Relaxed structures: Cu3AuBr4

In Cu3AuBr4, every Cu atom was replaced by Li or Na. Each began in the structure of Cu3AuBr4, and the atoms and the lattice relaxed within its symmetry.

Cu3AuBr4 (I4/mmm), unstable to distortion according to a learned potential, relaxed in PBE (GPAW):
{"group": "I4/mmm", "cell": {"a": 5.483, "c": 11.391}, "sites": [["Au", "2a", 0, 0, 0], ["Br", "4c", 0, 0.5, 0], ["Br", "4e", 0, 0, 0.2754], ["Cu", "2b", 0, 0, 0.5], ["Cu", "4d", 0, 0.5, 0.25]]}

Li3AuBr4 (I4/mmm), unstable to distortion according to a learned potential, relaxed in PBE (GPAW):
{"group": "I4/mmm", "cell": {"a": 5.496, "c": 12.034}, "sites": [["Au", "2a", 0, 0, 0], ["Br", "4c", 0, 0.5, 0], ["Br", "4e", 0, 0, 0.2729], ["Li", "2b", 0, 0, 0.5], ["Li", "4d", 0, 0.5, 0.25]]}
